Relaxed structures: Mg2Sc2Pt3

Biaxial strain was applied to Mg2Sc2Pt3 in the (0001) plane. Positive strain is tensile. Indices refer to the conventional cell of the ordered crystal (R-3m). The atoms and the rest of the lattice relaxed, so that the only stress is the imposed one.

Mg2Sc2Pt3 (R-3m), relaxed in PBEsol (VASP):
{"group": "R-3m", "cell": {"a": 4.55, "c": 21.361}, "sites": [["Mg", "6c", 0, 0, 0.1304], ["Pt", "3a", 0, 0, 0], ["Pt", "6c", 0, 0, 0.2559], ["Sc", "6c", 0, 0, 0.3834]]}

Mg2Sc2Pt3 (R-3m), relaxed in SCAN+rVV10 (VASP):
{"group": "R-3m", "cell": {"a": 4.542, "c": 21.21}, "sites": [["Mg", "6c", 0, 0, 0.1295], ["Pt", "3a", 0, 0, 0], ["Pt", "6c", 0, 0, 0.2543], ["Sc", "6c", 0, 0, 0.3826]]}

Mg2Sc2Pt3 (R-3m), -3% biaxial strain in the (0001) plane, relaxed in r2SCAN (VASP):
{"group": "R-3m", "cell": {"a": 4.441, "c": 22.199}, "sites": [["Mg", "6c", 0, 0, 0.1312], ["Pt", "3a", 0, 0, 0], ["Pt", "6c", 0, 0, 0.2533], ["Sc", "6c", 0, 0, 0.3826]]}

Mg2Sc2Pt3 (R-3m), -3% biaxial strain in the (0001) plane, relaxed in PBEsol (VASP):
{"group": "R-3m", "cell": {"a": 4.414, "c": 22.066}, "sites": [["Mg", "6c", 0, 0, 0.1313], ["Pt", "3a", 0, 0, 0], ["Pt", "6c", 0, 0, 0.2546], ["Sc", "6c", 0, 0, 0.3825]]}

Mg2Sc2Pt3 (R-3m), -3% biaxial strain in the (0001) plane, relaxed in SCAN+rVV10 (VASP):
{"group": "R-3m", "cell": {"a": 4.405, "c": 21.873}, "sites": [["Mg", "6c", 0, 0, 0.1305], ["Pt", "3a", 0, 0, 0], ["Pt", "6c", 0, 0, 0.2532], ["Sc", "6c", 0, 0, 0.3819]]}

Mg2Sc2Pt3 (R-3m), -1.5% biaxial strain in the (0001) plane, relaxed in r2SCAN (VASP):
{"group": "R-3m", "cell": {"a": 4.509, "c": 21.792}, "sites": [["Mg", "6c", 0, 0, 0.1307], ["Pt", "3a", 0, 0, 0], ["Pt", "6c", 0, 0, 0.254], ["Sc", "6c", 0, 0, 0.383]]}

Mg2Sc2Pt3 (R-3m), -1.5% biaxial strain in the (0001) plane, relaxed in PBEsol (VASP):
{"group": "R-3m", "cell": {"a": 4.482, "c": 21.681}, "sites": [["Mg", "6c", 0, 0, 0.1308], ["Pt", "3a", 0, 0, 0], ["Pt", "6c", 0, 0, 0.2553], ["Sc", "6c", 0, 0, 0.383]]}

Mg2Sc2Pt3 (R-3m), -1.5% biaxial strain in the (0001) plane, relaxed in SCAN+rVV10 (VASP):
{"group": "R-3m", "cell": {"a": 4.473, "c": 21.509}, "sites": [["Mg", "6c", 0, 0, 0.1299], ["Pt", "3a", 0, 0, 0], ["Pt", "6c", 0, 0, 0.2538], ["Sc", "6c", 0, 0, 0.3822]]}

Mg2Sc2Pt3 (R-3m), +1.5% biaxial strain in the (0001) plane, relaxed in r2SCAN (VASP):
{"group": "R-3m", "cell": {"a": 4.647, "c": 21.165}, "sites": [["Mg", "6c", 0, 0, 0.1298], ["Pt", "3a", 0, 0, 0], ["Pt", "6c", 0, 0, 0.2551], ["Sc", "6c", 0, 0, 0.3835]]}

Mg2Sc2Pt3 (R-3m), +1.5% biaxial strain in the (0001) plane, relaxed in PBEsol (VASP):
{"group": "R-3m", "cell": {"a": 4.618, "c": 21.086}, "sites": [["Mg", "6c", 0, 0, 0.13], ["Pt", "3a", 0, 0, 0], ["Pt", "6c", 0, 0, 0.2563], ["Sc", "6c", 0, 0, 0.3837]]}

Mg2Sc2Pt3 (R-3m), +1.5% biaxial strain in the (0001) plane, relaxed in SCAN+rVV10 (VASP):
{"group": "R-3m", "cell": {"a": 4.61, "c": 20.947}, "sites": [["Mg", "6c", 0, 0, 0.1292], ["Pt", "3a", 0, 0, 0], ["Pt", "6c", 0, 0, 0.2548], ["Sc", "6c", 0, 0, 0.383]]}

Mg2Sc2Pt3 (R-3m), +3% biaxial strain in the (0001) plane, relaxed in r2SCAN (VASP):
{"group": "R-3m", "cell": {"a": 4.716, "c": 20.919}, "sites": [["Mg", "6c", 0, 0, 0.1295], ["Pt", "3a", 0, 0, 0], ["Pt", "6c", 0, 0, 0.2555], ["Sc", "6c", 0, 0, 0.3837]]}

Mg2Sc2Pt3 (R-3m), +3% biaxial strain in the (0001) plane, relaxed in PBEsol (VASP):
{"group": "R-3m", "cell": {"a": 4.687, "c": 20.852}, "sites": [["Mg", "6c", 0, 0, 0.1297], ["Pt", "3a", 0, 0, 0], ["Pt", "6c", 0, 0, 0.2567], ["Sc", "6c", 0, 0, 0.384]]}

Mg2Sc2Pt3 (R-3m), +3% biaxial strain in the (0001) plane, relaxed in SCAN+rVV10 (VASP):
{"group": "R-3m", "cell": {"a": 4.678, "c": 20.716}, "sites": [["Mg", "6c", 0, 0, 0.1289], ["Pt", "3a", 0, 0, 0], ["Pt", "6c", 0, 0, 0.2551], ["Sc", "6c", 0, 0, 0.3832]]}

Mg2Sc2Pt3 (R-3m), +3% biaxial strain in the (0001) plane, other dimensions held, relaxed in r2SCAN (VASP):
{"group": "R-3m", "cell": {"a": 4.716, "c": 21.456}, "sites": [["Mg", "6c", 0, 0, 0.1292], ["Pt", "3a", 0, 0, 0], ["Pt", "6c", 0, 0, 0.2554], ["Sc", "6c", 0, 0, 0.3822]]}

Mg2Sc2Pt3 (R-3m), +3% biaxial strain in the (0001) plane, other dimensions held, relaxed in PBEsol (VASP):
{"group": "R-3m", "cell": {"a": 4.687, "c": 21.362}, "sites": [["Mg", "6c", 0, 0, 0.1294], ["Pt", "3a", 0, 0, 0], ["Pt", "6c", 0, 0, 0.2567], ["Sc", "6c", 0, 0, 0.3824]]}

Mg2Sc2Pt3 (R-3m), +3% biaxial strain in the (0001) plane, other dimensions held, relaxed in SCAN+rVV10 (VASP):
{"group": "R-3m", "cell": {"a": 4.678, "c": 21.225}, "sites": [["Mg", "6c", 0, 0, 0.1287], ["Pt", "3a", 0, 0, 0], ["Pt", "6c", 0, 0, 0.2551], ["Sc", "6c", 0, 0, 0.3822]]}
